Relaxed structures: FeCo6Pt7

Hydrostatic pressure was applied to FeCo6Pt7. The atoms and the lattice relaxed at each pressure.

FeCo6Pt7 (P4/mmm), at 2.5 GPa, spin-polarized, relaxed in PBE:
{"group": "P4/mmm", "cell": {"a": 2.691, "c": 26.024}, "sites": [["Co", "2g", 0, 0, 0.1442], ["Co", "2g", 0, 0, 0.2866], ["Co", "2g", 0, 0, 0.4289], ["Fe", "1a", 0, 0, 0], ["Pt", "1d", 0.5, 0.5, 0.5], ["Pt", "2h", 0.5, 0.5, 0.0729], ["Pt", "2h", 0.5, 0.5, 0.2154], ["Pt", "2h", 0.5, 0.5, 0.3577]]}

FeCo6Pt7 (P4/mmm), at 5 GPa, spin-polarized, relaxed in PBE:
{"group": "P4/mmm", "cell": {"a": 2.682, "c": 25.91}, "sites": [["Co", "2g", 0, 0, 0.1442], ["Co", "2g", 0, 0, 0.2866], ["Co", "2g", 0, 0, 0.4289], ["Fe", "1a", 0, 0, 0], ["Pt", "1d", 0.5, 0.5, 0.5], ["Pt", "2h", 0.5, 0.5, 0.0729], ["Pt", "2h", 0.5, 0.5, 0.2154], ["Pt", "2h", 0.5, 0.5, 0.3577]]}

FeCo6Pt7 (P4/mmm), at 10 GPa, spin-polarized, relaxed in PBE:
{"group": "P4/mmm", "cell": {"a": 2.667, "c": 25.695}, "sites": [["Co", "2g", 0, 0, 0.1442], ["Co", "2g", 0, 0, 0.2866], ["Co", "2g", 0, 0, 0.4289], ["Fe", "1a", 0, 0, 0], ["Pt", "1d", 0.5, 0.5, 0.5], ["Pt", "2h", 0.5, 0.5, 0.0728], ["Pt", "2h", 0.5, 0.5, 0.2154], ["Pt", "2h", 0.5, 0.5, 0.3577]]}
